Computed properties of Sr4PbO5 (I4)

The starting structure is a calculated one from the Alexandria database (agm006131233).

How was it computed?
Structure relaxed by HSE06 in our DFT code. Also run on that structure: r2SCAN+rVV10 (VASP). Relaxed separately: r2SCAN (our DFT code) and the machine-learned potential SevenNet-l3i5.

Computing times, on virtual CPUs of a shared AMD EPYC server
Method | k-points | One run
HSE06 (our DFT code) | 5×5×5 | 88 s on 2 CPUs
r2SCAN (our DFT code) | 5×5×5 | 50 s on 1 CPU
r2SCAN+rVV10 (VASP) | 5×5×5 | not given
TM (VASP) | 5×5×5 | not given
RS-DDH (VASP) | 3×3×3 | not given
SevenNet-l3i5 | n/a | under 1 s on 1 CPU
One run is the wall time to compute the 10-atom cell from scratch, at fixed geometry with those k-points, plus any analysis of its bands, orbitals and charges, which differs between methods. One run of RS-DDH (VASP) leaves out the run for its permittivity.

Spin-orbit coupling is left out of the properties listed below, though the crystal holds Pb.

Where are the atoms?
The crystal is tetragonal, I4 (No. 79), with a = 8.139 Å, c = 5.221 Å. Its sites are O 2a (0, 0, 0.074), 8c (0.104, 0.308, 0.493); Sr 8c (0.397, 0.200, 0.499); Pb 2a (0, 0, 0.493). Sr has 6 O at 2.52 to 2.64 Å.

What does the calculation predict?
Band gap (eV): HSE06 gives 3.75, r2SCAN gives 3.15, r2SCAN+rVV10 gives 3.06
Formation energy (eV/atom): HSE06 gives −2.398, r2SCAN gives −2.623, SevenNet-l3i5 gives −2.394
Volume per atom (Å³): HSE06 gives 17.29, r2SCAN gives 17.33, SevenNet-l3i5 gives 17.93
Bulk modulus (GPa): SevenNet-l3i5 gives 76
Harmonic-mean electron mass (m_e): r2SCAN gives 0.765
Shear modulus (GPa): SevenNet-l3i5 gives 45
Debye temperature from elasticity (K): SevenNet-l3i5 gives 347
Highest TO phonon at Γ (cm⁻¹): HSE06 gives 369, r2SCAN gives 362, SevenNet-l3i5 gives 362

In HSE06 the gap is indirect.

What is known of its stability?
At 0 K, HSE06 finds no imaginary vibration at the zone centre, though SevenNet-l3i5 finds a vibration that is very soft or unstable.